Relaxed structures: RbMg2Zn2As3

In RbMg2Zn2As3, every Mg atom was replaced by Cu or Cd. Each began in the structure of RbMg2Zn2As3, and the atoms and the lattice relaxed within its symmetry.

RbMg2Zn2As3 (P-4m2), relaxed in r2SCAN (VASP):
{"group": "P-4m2", "cell": {"a": 4.279, "c": 10.494}, "sites": [["As", "1d", 0, 0, 0.5], ["As", "2f", 0.5, 0.5, 0.209], ["Mg", "2g", 0, 0.5, 0.3465], ["Rb", "1a", 0, 0, 0], ["Zn", "2g", 0, 0.5, 0.6652]]}

RbMg2Zn2As3 (P-4m2), relaxed in PBEsol (VASP):
{"group": "P-4m2", "cell": {"a": 4.26, "c": 10.362}, "sites": [["As", "1d", 0, 0, 0.5], ["As", "2f", 0.5, 0.5, 0.2036], ["Mg", "2g", 0, 0.5, 0.3442], ["Rb", "1a", 0, 0, 0], ["Zn", "2g", 0, 0.5, 0.6656]]}

RbMg2Zn2As3 (P-4m2), relaxed in PBE0 (VASP):
{"group": "P-4m2", "cell": {"a": 4.286, "c": 10.511}, "sites": [["As", "1d", 0, 0, 0.5], ["As", "2f", 0.5, 0.5, 0.2095], ["Mg", "2g", 0, 0.5, 0.3461], ["Rb", "1a", 0, 0, 0], ["Zn", "2g", 0, 0.5, 0.6641]]}

RbMg2Zn2As3 (P-4m2), relaxed in AM05 (SIESTA):
{"group": "P-4m2", "cell": {"a": 4.291, "c": 10.401}, "sites": [["As", "1d", 0, 0, 0.5], ["As", "2f", 0.5, 0.5, 0.2026], ["Mg", "2g", 0, 0.5, 0.3444], ["Rb", "1a", 0, 0, 0], ["Zn", "2g", 0, 0.5, 0.666]]}

RbCu2Zn2As3 (P-4m2), relaxed in PBEsol (VASP):
{"group": "P-4m2", "cell": {"a": 3.989, "c": 10.17}, "sites": [["As", "1d", 0, 0, 0.5], ["As", "2f", 0.5, 0.5, 0.2074], ["Cu", "2g", 0, 0.5, 0.3451], ["Rb", "1a", 0, 0, 0], ["Zn", "2g", 0, 0.5, 0.6547]]}

RbCu2Zn2As3 (P-4m2), relaxed in AM05 (SIESTA):
{"group": "P-4m2", "cell": {"a": 4.039, "c": 9.98}, "sites": [["As", "1d", 0, 0, 0.5], ["As", "2f", 0.5, 0.5, 0.2019], ["Cu", "2g", 0, 0.5, 0.3424], ["Rb", "1a", 0, 0, 0], ["Zn", "2g", 0, 0.5, 0.6572]]}

RbCd2Zn2As3 (P-4m2), relaxed in PBEsol (VASP):
{"group": "P-4m2", "cell": {"a": 4.302, "c": 10.463}, "sites": [["As", "1d", 0, 0, 0.5], ["As", "2f", 0.5, 0.5, 0.1948], ["Cd", "2g", 0, 0.5, 0.3428], ["Rb", "1a", 0, 0, 0], ["Zn", "2g", 0, 0.5, 0.6737]]}

RbCd2Zn2As3 (P-4m2), relaxed in PBE0 (VASP):
{"group": "P-4m2", "cell": {"a": 4.349, "c": 10.668}, "sites": [["As", "1d", 0, 0, 0.5], ["As", "2f", 0.5, 0.5, 0.2014], ["Cd", "2g", 0, 0.5, 0.3458], ["Rb", "1a", 0, 0, 0], ["Zn", "2g", 0, 0.5, 0.6729]]}

RbCd2Zn2As3 (P-4m2), relaxed in AM05 (SIESTA):
{"group": "P-4m2", "cell": {"a": 4.322, "c": 10.467}, "sites": [["As", "1d", 0, 0, 0.5], ["As", "2f", 0.5, 0.5, 0.1934], ["Cd", "2g", 0, 0.5, 0.3425], ["Rb", "1a", 0, 0, 0], ["Zn", "2g", 0, 0.5, 0.6732]]}

RbCd2Zn2As3 (P-4m2), held on the lattice of RbMg2Zn2As3, relaxed in r2SCAN (VASP):
{"group": "P-4m2", "cell": {"a": 4.28, "c": 10.487}, "sites": [["As", "1d", 0, 0, 0.5], ["As", "2f", 0.5, 0.5, 0.1938], ["Cd", "2g", 0, 0.5, 0.3426], ["Rb", "1a", 0, 0, 0], ["Zn", "2g", 0, 0.5, 0.6761]]}

RbCd2Zn2As3 (P-4m2), held on the lattice of RbMg2Zn2As3, relaxed in PBEsol (VASP):
{"group": "P-4m2", "cell": {"a": 4.262, "c": 10.35}, "sites": [["As", "1d", 0, 0, 0.5], ["As", "2f", 0.5, 0.5, 0.1901], ["Cd", "2g", 0, 0.5, 0.3409], ["Rb", "1a", 0, 0, 0], ["Zn", "2g", 0, 0.5, 0.6756]]}

RbCd2Zn2As3 (P-4m2), held on the lattice of RbMg2Zn2As3, relaxed in AM05 (SIESTA):
{"group": "P-4m2", "cell": {"a": 4.293, "c": 10.392}, "sites": [["As", "1d", 0, 0, 0.5], ["As", "2f", 0.5, 0.5, 0.1905], ["Cd", "2g", 0, 0.5, 0.3411], ["Rb", "1a", 0, 0, 0], ["Zn", "2g", 0, 0.5, 0.6739]]}
